Relaxed structures: WTiTe4

In a sheet of WTiTe4, a fraction x of the Te atoms was replaced by Se. Every composition used one cell of 6 atoms with 4 of these sites, and the atoms and the in-plane lattice relaxed.

A sheet of WTiTe3Se, relaxed in PBEsol (VASP) (doubtful):
6
Lattice="3.4443 0 0 0 6.1602 0 0 0 16.6941" pbc="T T F"
Te 0 2.065 6.439
Te 1.722 5.141 6.644
Ti 1.722 1.165 8.428
W 0 3.986 8.39
Se 0 2.023 10.008
Te 1.722 5.117 10.173

A sheet of WTiTe2Se2, relaxed in PBEsol (VASP) (doubtful):
6
Lattice="3.3484 0 0 0 6.0513 0 0 0 16.615" pbc="T T F"
Te 1.674 5.025 6.447
Se 0 1.988 6.685
Ti 1.674 1.08 8.275
W 0 3.957 8.311
Se 1.674 5.054 9.839
Te 0 2.05 10.287

A sheet of WTiTeSe3, relaxed in PBEsol (VASP) (doubtful):
6
Lattice="3.3849 0 0 0 5.9389 0 0 0 16.5359" pbc="T T F"
Se 0 1.979 6.555
Se 1.692 4.95 6.671
Ti 1.692 1.093 8.207
W 0 3.884 8.222
Se 0 1.961 9.883
Te 1.692 4.93 10.068
